Relaxed structures: PtPdSe3S

One point defect at a time was put into PtPdSe3S: S vacancy; Se vacancy (site 3 of 3); S interstitial. The perfect cell has 24 atoms. Its lattice was held, and the atoms relaxed.

A neutral S vacancy in PtPdSe3S (P21), 24-atom cell, relaxed in rev-vdW-DF2 (VASP):
23
Lattice="-5.8135 5.6775 -0.066 5.8135 5.6775 0.066 5.7236 0 -7.8398" pbc="T T T"
Se 4.928 7.819 -7.301
Se 5.049 2.191 -7.236
S 7.921 6.359 -7.188
Se 2.04 3.42 -4.701
Se 2.055 9.151 -4.658
Se 4.992 5.049 -4.646
Se -0.914 5.108 -4.616
Pd 1.348 5.67 -3.909
Pd 4.253 2.852 -3.788
Pd 4.258 8.537 -3.781
Pd 7.144 5.63 -3.618
Se 3.58 6.265 -3.119
Se 0.692 7.901 -3.113
Se 0.686 2.258 -3.04
Se -2.259 6.314 -2.961
S -2.132 3.443 -0.781
S 3.74 3.508 -0.706
Se 0.873 5.022 -0.738
Se -4.883 5.245 -0.65
Pt -1.431 5.641 -0.42
Pt 1.539 2.741 -0.269
Pt 4.336 5.665 0.009
Pt 1.553 8.547 0.015

A neutral Se vacancy (site 3 of 3) in PtPdSe3S (P21), 24-atom cell, relaxed in rev-vdW-DF2 (VASP):
23
Lattice="-5.8135 5.6775 -0.066 5.8135 5.6775 0.066 5.7236 0 -7.8398" pbc="T T T"
Pt 9.997 5.636 -7.787
S 2.028 6.304 -7.233
S 7.832 6.308 -7.199
Se 4.905 2.196 -7.095
Se 4.914 7.87 -7.124
Se 1.982 3.507 -4.712
Se 5.039 5.113 -4.639
Se 2.217 9.193 -4.642
Pd 4.334 2.78 -4.165
Pd 1.329 5.721 -3.822
Pd 7.285 5.676 -3.803
Se -1.818 5.953 -3.532
Pd 4.31 8.682 -3.535
Se 0.654 7.969 -3.219
Se 3.585 6.356 -3.145
Se 0.83 2.246 -3.037
S -2.175 3.47 -0.701
Se 0.738 5.031 -0.745
Se 0.743 10.721 -0.713
S 3.64 3.471 -0.595
Pt 1.466 2.79 0.007
Pt -1.546 5.645 -0.05
Pt 1.475 8.473 -0.013

A neutral S interstitial in PtPdSe3S (P21), 24-atom cell, relaxed in rev-vdW-DF2 (VASP):
25
Lattice="-5.8135 5.6775 -0.066 5.8135 5.6775 0.066 5.7236 0 -7.8398" pbc="T T T"
Pt 9.78 5.774 -7.654
Pt 3.986 5.691 -7.547
Pt 7.091 8.541 -7.443
S 1.82 6.474 -7.153
Se 4.789 2.265 -6.933
S 7.669 6.361 -6.94
Se 4.769 7.947 -6.856
Se -0.534 4.942 -4.887
Se 2.37 9.068 -4.819
Se 2.313 3.302 -4.681
Se 5.236 4.971 -4.663
Pd 1.678 5.57 -4.054
Pd 4.575 2.7 -3.973
Pd 4.594 8.396 -4.001
Pd 7.474 5.567 -3.885
Se -1.904 6.098 -3.285
Se 1.042 7.783 -3.306
Se 3.854 6.229 -3.155
Se 0.944 2.102 -3.098
S -1.213 8.442 -1.411
S 3.048 4.02 -0.995
Se 0.471 5.216 -0.558
Se 0.561 10.724 -0.523
S -2.356 3.552 -0.432
Pt 1.231 2.943 0.004
